Trigonal TaV5C3 from first principles

TaV5C3 was derived from TaNb5C3 (R3; itself made from Nb2C by substitution) by replacing Nb by V.

We optimised the atoms and lattice with plane-wave r2SCAN in our DFT code, keeping the symmetry. For comparison we relaxed it with PBEsol (our DFT code).

Computing times, on virtual CPUs of a shared AMD EPYC server
Method | k-points | One run
r2SCAN (our DFT code) | 7×7×7 | 68 s on 1 CPU
PBEsol (our DFT code) | 7×7×7 | 29 s on 1 CPU
MS0 (VASP) | 7×7×7 | not given
rSCAN (Quantum ESPRESSO) | 7×7×7 | not given
HSE06 (our DFT code) | 7×7×7 | 78 s on 4 CPUs
One run is the wall time to compute the 9-atom cell from scratch, at fixed geometry with those k-points, plus any analysis of its bands, orbitals and charges, which differs between methods.

The formation energy's elemental references include diamond-cubic C. The resistivity is only the part that phonons cause in a perfect, ordered crystal, by the Boltzmann equation with harmonic phonons and no thermal expansion. In tests, half of 74 compounds measured 1.1 to 2 times r2SCAN's value, or 1.2 to 2.1 times PBEsol's, in part from their defects. A quarter measured more, carbides often several times as much, and a few about a third less than was computed. Spin-orbit coupling is left out, and can matter with Ta: in tests with Ta, W, Re, Ir and Pt, leaving it out put the resistivity 4 to 36% low. The mean over directions is the inverse of the mean conductivity, and is near a polycrystal's value.

data_TaV5C3
_symmetry_space_group_name_H-M 'R3'
_symmetry_Int_Tables_number 146
_cell_length_a 5.059
_cell_length_b 5.059
_cell_length_c 13.797
_cell_angle_alpha 90
_cell_angle_beta 90
_cell_angle_gamma 120
loop_
_atom_site_label
_atom_site_fract_x
_atom_site_fract_y
_atom_site_fract_z
C1 0.0068 0.335 0.0018
V1 0.3342 0.3289 0.0832
V2 0 0 0.2511
V3 0 0 0.9179
Ta1 0 0 0.576

Property | r2SCAN | PBEsol
Formation energy (eV/atom) | −0.594 | −0.532
Volume per atom (Å³) | 11.33 | 11.14
Resistivity from phonons at 300 K (mean over directions), in μΩ cm | 26.0 | 30.5
Bulk modulus (GPa) | n/a | 238

It has no band gap in r2SCAN, and the states at the Fermi level are mainly V d. It has none in HSE06 either.

At 0 K, r2SCAN finds no imaginary vibration in a supercell of 72 atoms.